AlVO2Se2 (P-6m2)

This crystal was modelled from InVS2Se2 (P-6m2; itself made from WSe2 by substitution) by replacing S by O, then replacing In by Ga, then replacing Ga by Al.

How was it computed?
Structure relaxed by PBE+D3(BJ) in the program VASP.

Computing times, on virtual CPUs of a shared server
Method | k-points | One run
PBE+D3(BJ) (VASP) | 14×14×3 | 3.1 min on 2 CPUs
One run is the wall time to compute the 6-atom cell from scratch, at fixed geometry with those k-points, plus any analysis of its bands, orbitals and charges, which differs between methods.

A machine-learned potential finds that this structure, once disturbed, distorts and gains at least 132 meV per atom. The density of states is a broadened average over interpolated bands, and can be 20% or more from the value at the Fermi level itself. In a related crystal, the spin moment per atom and density of states at E_F still moved on a denser k-mesh. Bulk AlVO2Se2 was computed with parallel spins. At its relaxed geometry under PBE+D3(BJ), one antiparallel start ends about 15 meV per magnetic atom higher, and no other order was tried.

Where are the atoms?
The crystal is hexagonal (P-6m2). Its primitive cell in JSON:
{"lattice_angstrom": [[2.7675, 0.0, 0.0], [-1.3837, 2.3967, 0.0], [0.0, 0.0, 13.1853]], "species": ["O", "O", "V", "Se", "Se", "Al"], "fractional": [[0.6667, 0.3333, 0.0863], [0.6667, 0.3333, 0.9137], [0.3333, 0.6667, 0.0], [0.3333, 0.6667, 0.6976], [0.3333, 0.6667, 0.3024], [0.6667, 0.3333, 0.5]]}

What does the calculation predict?
Property | PBE+D3(BJ)
Formation energy (eV/atom) | −0.952
Spin moment per atom (μB) | 0.07
Volume per atom (Å³) | 14.58
Density of states at E_F (states/eV per atom) | 0.50

It has no band gap in PBE+D3(BJ), and the states at the Fermi level are mainly V d.